Relaxed structures: RbKSb2S4

Biaxial strain was applied to RbKSb2S4 in the (001) plane. Positive strain is tensile. Indices refer to the conventional cell of the ordered crystal (C2). The atoms and the rest of the lattice relaxed, so that the only stress is the imposed one.

RbKSb2S4 (C2), relaxed in r2SCAN+SOC:
{"group": "C2", "cell": {"a": 8.991, "b": 9.527, "c": 6.902, "beta": 121.26}, "sites": [["K", "2b", 0, 0.713, 0.5], ["Rb", "2a", 0, 0.0044, 0], ["S", "4c", 0.1985, 0.4294, 0.467], ["S", "4c", 0.2002, 0.2882, 0.9703], ["Sb", "2a", 0, 0.4462, 0], ["Sb", "2b", 0, 0.2714, 0.5]]}

RbKSb2S4 (C2), -0.8% biaxial strain in the (001) plane, relaxed in HSE06:
{"group": "C2", "cell": {"a": 8.907, "b": 9.667, "c": 6.893, "beta": 120.84}, "sites": [["K", "2b", 0, 0.7133, 0.5], ["Rb", "2a", 0, 0.0046, 0], ["S", "4c", 0.1978, 0.43, 0.4643], ["S", "4c", 0.1991, 0.2875, 0.967], ["Sb", "2a", 0, 0.4428, 0], ["Sb", "2b", 0, 0.2747, 0.5]]}

RbKSb2S4 (C2), -0.8% biaxial strain in the (001) plane, relaxed in PBEsol:
{"group": "C2", "cell": {"a": 8.801, "b": 9.266, "c": 6.856, "beta": 120.86}, "sites": [["K", "2b", 0, 0.714, 0.5], ["Rb", "2a", 0, 0.0032, 0], ["S", "4c", 0.2022, 0.4329, 0.4649], ["S", "4c", 0.203, 0.2847, 0.9672], ["Sb", "2a", 0, 0.4485, 0], ["Sb", "2b", 0, 0.2693, 0.5]]}

RbKSb2S4 (C2), -0.8% biaxial strain in the (001) plane, relaxed in r2SCAN:
{"group": "C2", "cell": {"a": 8.918, "b": 9.45, "c": 6.899, "beta": 120.96}, "sites": [["K", "2b", 0, 0.7139, 0.5], ["Rb", "2a", 0, 0.0035, 0], ["S", "4c", 0.1993, 0.4307, 0.4658], ["S", "4c", 0.2007, 0.2869, 0.9688], ["Sb", "2a", 0, 0.4468, 0], ["Sb", "2b", 0, 0.2708, 0.5]]}

RbKSb2S4 (C2), -0.8% biaxial strain in the (001) plane, relaxed in r2SCAN+SOC:
{"group": "C2", "cell": {"a": 8.918, "b": 9.453, "c": 6.9, "beta": 120.96}, "sites": [["K", "2b", 0, 0.7137, 0.5], ["Rb", "2a", 0, 0.0037, 0], ["S", "4c", 0.1993, 0.4305, 0.4659], ["S", "4c", 0.2007, 0.2871, 0.9689], ["Sb", "2a", 0, 0.4469, 0], ["Sb", "2b", 0, 0.2707, 0.5]]}

RbKSb2S4 (C2), +0.8% biaxial strain in the (001) plane, relaxed in HSE06:
{"group": "C2", "cell": {"a": 9.051, "b": 9.823, "c": 6.898, "beta": 121.49}, "sites": [["K", "2b", 0, 0.7121, 0.5], ["Rb", "2a", 0, 0.0059, 0], ["S", "4c", 0.1962, 0.4281, 0.4668], ["S", "4c", 0.198, 0.2894, 0.9698], ["Sb", "2a", 0, 0.4413, 0], ["Sb", "2b", 0, 0.276, 0.5]]}

RbKSb2S4 (C2), +0.8% biaxial strain in the (001) plane, relaxed in PBEsol:
{"group": "C2", "cell": {"a": 8.943, "b": 9.416, "c": 6.861, "beta": 121.5}, "sites": [["K", "2b", 0, 0.7127, 0.5], ["Rb", "2a", 0, 0.0048, 0], ["S", "4c", 0.2006, 0.4305, 0.4673], ["S", "4c", 0.2021, 0.2871, 0.9701], ["Sb", "2a", 0, 0.4469, 0], ["Sb", "2b", 0, 0.2707, 0.5]]}

RbKSb2S4 (C2), +0.8% biaxial strain in the (001) plane, relaxed in r2SCAN:
{"group": "C2", "cell": {"a": 9.061, "b": 9.603, "c": 6.904, "beta": 121.56}, "sites": [["K", "2b", 0, 0.7124, 0.5], ["Rb", "2a", 0, 0.0052, 0], ["S", "4c", 0.1977, 0.4285, 0.468], ["S", "4c", 0.1997, 0.2891, 0.9715], ["Sb", "2a", 0, 0.4453, 0], ["Sb", "2b", 0, 0.2721, 0.5]]}

RbKSb2S4 (C2), +0.8% biaxial strain in the (001) plane, relaxed in r2SCAN+SOC:
{"group": "C2", "cell": {"a": 9.062, "b": 9.605, "c": 6.905, "beta": 121.57}, "sites": [["K", "2b", 0, 0.7123, 0.5], ["Rb", "2a", 0, 0.0053, 0], ["S", "4c", 0.1977, 0.4283, 0.4681], ["S", "4c", 0.1997, 0.2893, 0.9716], ["Sb", "2a", 0, 0.4454, 0], ["Sb", "2b", 0, 0.272, 0.5]]}

RbKSb2S4 (C2), +1.6% biaxial strain in the (001) plane, relaxed in HSE06:
{"group": "C2", "cell": {"a": 9.123, "b": 9.901, "c": 6.901, "beta": 121.8}, "sites": [["K", "2b", 0, 0.7114, 0.5], ["Rb", "2a", 0, 0.0066, 0], ["S", "4c", 0.1954, 0.4272, 0.4681], ["S", "4c", 0.1974, 0.2903, 0.9713], ["Sb", "2a", 0, 0.4406, 0], ["Sb", "2b", 0, 0.2767, 0.5]]}

RbKSb2S4 (C2), +1.6% biaxial strain in the (001) plane, relaxed in PBEsol:
{"group": "C2", "cell": {"a": 9.014, "b": 9.491, "c": 6.864, "beta": 121.8}, "sites": [["K", "2b", 0, 0.7119, 0.5], ["Rb", "2a", 0, 0.0057, 0], ["S", "4c", 0.1999, 0.4294, 0.4685], ["S", "4c", 0.2016, 0.2882, 0.9715], ["Sb", "2a", 0, 0.4461, 0], ["Sb", "2b", 0, 0.2714, 0.5]]}

RbKSb2S4 (C2), +1.6% biaxial strain in the (001) plane, relaxed in r2SCAN:
{"group": "C2", "cell": {"a": 9.133, "b": 9.679, "c": 6.906, "beta": 121.86}, "sites": [["K", "2b", 0, 0.7116, 0.5], ["Rb", "2a", 0, 0.006, 0], ["S", "4c", 0.197, 0.4275, 0.4692], ["S", "4c", 0.1991, 0.2901, 0.9728], ["Sb", "2a", 0, 0.4446, 0], ["Sb", "2b", 0, 0.2728, 0.5]]}

RbKSb2S4 (C2), +1.6% biaxial strain in the (001) plane, relaxed in r2SCAN+SOC:
{"group": "C2", "cell": {"a": 9.134, "b": 9.681, "c": 6.907, "beta": 121.86}, "sites": [["K", "2b", 0, 0.7115, 0.5], ["Rb", "2a", 0, 0.0062, 0], ["S", "4c", 0.1969, 0.4273, 0.4693], ["S", "4c", 0.1991, 0.2903, 0.9729], ["Sb", "2a", 0, 0.4447, 0], ["Sb", "2b", 0, 0.2727, 0.5]]}

RbKSb2S4 (C2), +1.6% biaxial strain in the (001) plane, other dimensions held, relaxed in HSE06:
{"group": "C2", "cell": {"a": 9.123, "b": 9.901, "c": 6.925, "beta": 121.57}, "sites": [["K", "2b", 0, 0.7122, 0.5], ["Rb", "2a", 0, 0.0056, 0], ["S", "4c", 0.1949, 0.428, 0.4667], ["S", "4c", 0.1967, 0.2896, 0.9697], ["Sb", "2a", 0, 0.4399, 0], ["Sb", "2b", 0, 0.2775, 0.5]]}

RbKSb2S4 (C2), +1.6% biaxial strain in the (001) plane, other dimensions held, relaxed in PBEsol:
{"group": "C2", "cell": {"a": 9.014, "b": 9.491, "c": 6.888, "beta": 121.59}, "sites": [["K", "2b", 0, 0.7127, 0.5], ["Rb", "2a", 0, 0.0046, 0], ["S", "4c", 0.1993, 0.4303, 0.4672], ["S", "4c", 0.2008, 0.2874, 0.97], ["Sb", "2a", 0, 0.4454, 0], ["Sb", "2b", 0, 0.2722, 0.5]]}

RbKSb2S4 (C2), +1.6% biaxial strain in the (001) plane, other dimensions held, relaxed in r2SCAN:
{"group": "C2", "cell": {"a": 9.133, "b": 9.679, "c": 6.931, "beta": 121.67}, "sites": [["K", "2b", 0, 0.7124, 0.5], ["Rb", "2a", 0, 0.005, 0], ["S", "4c", 0.1965, 0.4283, 0.468], ["S", "4c", 0.1985, 0.2894, 0.9714], ["Sb", "2a", 0, 0.4439, 0], ["Sb", "2b", 0, 0.2736, 0.5]]}

RbKSb2S4 (C2), +1.6% biaxial strain in the (001) plane, other dimensions held, relaxed in r2SCAN+SOC:
{"group": "C2", "cell": {"a": 9.134, "b": 9.681, "c": 6.932, "beta": 121.66}, "sites": [["K", "2b", 0, 0.7123, 0.5], ["Rb", "2a", 0, 0.0051, 0], ["S", "4c", 0.1964, 0.4282, 0.4681], ["S", "4c", 0.1985, 0.2895, 0.9715], ["Sb", "2a", 0, 0.444, 0], ["Sb", "2b", 0, 0.2735, 0.5]]}
